Relaxed structures: CoPd3Ni2

Biaxial strain was applied to CoPd3Ni2 in the (001) plane. Positive strain is tensile. Indices refer to the conventional cell of the ordered crystal (Amm2). The atoms and the rest of the lattice relaxed, so that the only stress is the imposed one.

CoPd3Ni2 (Amm2), spin-polarized, relaxed in PBE (SIESTA):
{"group": "Amm2", "cell": {"a": 4.362, "b": 2.684, "c": 13.665}, "sites": [["Co", "2a", 0, 0, 0.1067], ["Ni", "2a", 0, 0, 0.4489], ["Ni", "2b", 0.5, 0, 0.8895], ["Pd", "2a", 0, 0, 0.7836], ["Pd", "2b", 0.5, 0, 0.2223], ["Pd", "2b", 0.5, 0, 0.5492]]}

CoPd3Ni2 (Amm2), +1% biaxial strain in the (001) plane, spin-polarized, relaxed in PBEsol (VASP):
{"group": "Amm2", "cell": {"a": 4.34, "b": 2.67, "c": 13.326}, "sites": [["Co", "2a", 0, 0, 0.1063], ["Ni", "2a", 0, 0, 0.4486], ["Ni", "2b", 0.5, 0, 0.8896], ["Pd", "2a", 0, 0, 0.7819], ["Pd", "2b", 0.5, 0, 0.2238], ["Pd", "2b", 0.5, 0, 0.5498]]}

CoPd3Ni2 (Amm2), +1% biaxial strain in the (001) plane, spin-polarized, relaxed in PBE (SIESTA):
{"group": "Amm2", "cell": {"a": 4.405, "b": 2.711, "c": 13.529}, "sites": [["Co", "2a", 0, 0, 0.1059], ["Ni", "2a", 0, 0, 0.4485], ["Ni", "2b", 0.5, 0, 0.8898], ["Pd", "2a", 0, 0, 0.782], ["Pd", "2b", 0.5, 0, 0.224], ["Pd", "2b", 0.5, 0, 0.5498]]}

CoPd3Ni2 (Amm2), +2% biaxial strain in the (001) plane, spin-polarized, relaxed in PBEsol (VASP):
{"group": "Amm2", "cell": {"a": 4.383, "b": 2.697, "c": 13.207}, "sites": [["Co", "2a", 0, 0, 0.8944], ["Ni", "2a", 0, 0, 0.5516], ["Ni", "2b", 0.5, 0, 0.1101], ["Pd", "2a", 0, 0, 0.2193], ["Pd", "2b", 0.5, 0, 0.4498], ["Pd", "2b", 0.5, 0, 0.775]]}

CoPd3Ni2 (Amm2), +2% biaxial strain in the (001) plane, spin-polarized, relaxed in PBE (SIESTA):
{"group": "Amm2", "cell": {"a": 4.449, "b": 2.738, "c": 13.411}, "sites": [["Co", "2a", 0, 0, 0.8949], ["Ni", "2a", 0, 0, 0.5513], ["Ni", "2b", 0.5, 0, 0.1099], ["Pd", "2a", 0, 0, 0.2192], ["Pd", "2b", 0.5, 0, 0.4498], ["Pd", "2b", 0.5, 0, 0.7749]]}

CoPd3Ni2 (Amm2), +3% biaxial strain in the (001) plane, spin-polarized, relaxed in PBEsol (VASP):
{"group": "Amm2", "cell": {"a": 4.426, "b": 2.723, "c": 13.095}, "sites": [["Co", "2a", 0, 0, 0.895], ["Ni", "2a", 0, 0, 0.5518], ["Ni", "2b", 0.5, 0, 0.1097], ["Pd", "2a", 0, 0, 0.2205], ["Pd", "2b", 0.5, 0, 0.4493], ["Pd", "2b", 0.5, 0, 0.7738]]}

CoPd3Ni2 (Amm2), +3% biaxial strain in the (001) plane, spin-polarized, relaxed in PBE (SIESTA):
{"group": "Amm2", "cell": {"a": 4.493, "b": 2.765, "c": 13.291}, "sites": [["Co", "2a", 0, 0, 0.1044], ["Ni", "2a", 0, 0, 0.4484], ["Ni", "2b", 0.5, 0, 0.8906], ["Pd", "2a", 0, 0, 0.7794], ["Pd", "2b", 0.5, 0, 0.2264], ["Pd", "2b", 0.5, 0, 0.5508]]}

CoPd3Ni2 (Amm2), +3% biaxial strain in the (001) plane, other dimensions held, spin-polarized, relaxed in PBEsol (VASP):
{"group": "Amm2", "cell": {"a": 4.426, "b": 2.723, "c": 13.454}, "sites": [["Co", "2a", 0, 0, 0.8942], ["Ni", "2a", 0, 0, 0.551], ["Ni", "2b", 0.5, 0, 0.1105], ["Pd", "2a", 0, 0, 0.2186], ["Pd", "2b", 0.5, 0, 0.4502], ["Pd", "2b", 0.5, 0, 0.7756]]}

CoPd3Ni2 (Amm2), +3% biaxial strain in the (001) plane, other dimensions held, spin-polarized, relaxed in PBE (SIESTA):
{"group": "Amm2", "cell": {"a": 4.493, "b": 2.765, "c": 13.664}, "sites": [["Co", "2a", 0, 0, 0.1053], ["Ni", "2a", 0, 0, 0.4492], ["Ni", "2b", 0.5, 0, 0.8898], ["Pd", "2a", 0, 0, 0.7813], ["Pd", "2b", 0.5, 0, 0.2245], ["Pd", "2b", 0.5, 0, 0.5499]]}
